Relaxed structures: BaMg2P2

In BaMg2P2, every P atom was replaced by As or Sb. Each began in the structure of BaMg2P2, and the atoms and the lattice relaxed within its symmetry.

BaMg2P2 (I4/mmm), relaxed in vdW-DF2 (VASP):
{"group": "I4/mmm", "cell": {"a": 4.287, "c": 13.788}, "sites": [["Ba", "2a", 0, 0, 0], ["Mg", "4d", 0, 0.5, 0.25], ["P", "4e", 0, 0, 0.358]]}

BaMg2P2 (I4/mmm), relaxed in r2SCAN+rVV10 (VASP):
{"group": "I4/mmm", "cell": {"a": 4.219, "c": 13.351}, "sites": [["Ba", "2a", 0, 0, 0], ["Mg", "4d", 0, 0.5, 0.25], ["P", "4e", 0, 0, 0.3603]]}

BaMg2As2 (I4/mmm), relaxed in vdW-DF2 (VASP):
{"group": "I4/mmm", "cell": {"a": 4.408, "c": 14.251}, "sites": [["As", "4e", 0, 0, 0.362], ["Ba", "2a", 0, 0, 0], ["Mg", "4d", 0, 0.5, 0.25]]}

BaMg2As2 (I4/mmm), relaxed in LDA (Quantum ESPRESSO):
{"group": "I4/mmm", "cell": {"a": 4.259, "c": 13.377}, "sites": [["As", "4e", 0, 0, 0.367], ["Ba", "2a", 0, 0, 0], ["Mg", "4d", 0, 0.5, 0.25]]}

BaMg2As2 (I4/mmm), relaxed in r2SCAN+rVV10 (VASP):
{"group": "I4/mmm", "cell": {"a": 4.314, "c": 13.708}, "sites": [["As", "4e", 0, 0, 0.3636], ["Ba", "2a", 0, 0, 0], ["Mg", "4d", 0, 0.5, 0.25]]}

BaMg2Sb2 (I4/mmm), relaxed in vdW-DF2 (VASP):
{"group": "I4/mmm", "cell": {"a": 4.654, "c": 15.334}, "sites": [["Ba", "2a", 0, 0, 0], ["Mg", "4d", 0, 0.5, 0.25], ["Sb", "4e", 0, 0, 0.3668]]}

BaMg2Sb2 (I4/mmm), relaxed in r2SCAN+rVV10 (VASP):
{"group": "I4/mmm", "cell": {"a": 4.555, "c": 14.731}, "sites": [["Ba", "2a", 0, 0, 0], ["Mg", "4d", 0, 0.5, 0.25], ["Sb", "4e", 0, 0, 0.3686]]}

BaMg2As2 (I4/mmm), held on the lattice of BaMg2P2, relaxed in r2SCAN (VASP):
{"group": "I4/mmm", "cell": {"a": 4.231, "c": 13.425}, "sites": [["As", "4e", 0, 0, 0.3655], ["Ba", "2a", 0, 0, 0], ["Mg", "4d", 0, 0.5, 0.25]]}

BaMg2As2 (I4/mmm), held on the lattice of BaMg2P2, relaxed in PBEsol (VASP):
{"group": "I4/mmm", "cell": {"a": 4.206, "c": 13.16}, "sites": [["As", "4e", 0, 0, 0.3701], ["Ba", "2a", 0, 0, 0], ["Mg", "4d", 0, 0.5, 0.25]]}

BaMg2As2 (I4/mmm), held on the lattice of BaMg2P2, relaxed in vdW-DF2 (VASP):
{"group": "I4/mmm", "cell": {"a": 4.287, "c": 13.788}, "sites": [["As", "4e", 0, 0, 0.3651], ["Ba", "2a", 0, 0, 0], ["Mg", "4d", 0, 0.5, 0.25]]}

BaMg2As2 (I4/mmm), held on the lattice of BaMg2P2, relaxed in LDA (Quantum ESPRESSO):
{"group": "I4/mmm", "cell": {"a": 4.165, "c": 13.024}, "sites": [["As", "4e", 0, 0, 0.3697], ["Ba", "2a", 0, 0, 0], ["Mg", "4d", 0, 0.5, 0.25]]}

BaMg2As2 (I4/mmm), held on the lattice of BaMg2P2, relaxed in r2SCAN+rVV10 (VASP):
{"group": "I4/mmm", "cell": {"a": 4.219, "c": 13.351}, "sites": [["As", "4e", 0, 0, 0.3663], ["Ba", "2a", 0, 0, 0], ["Mg", "4d", 0, 0.5, 0.25]]}
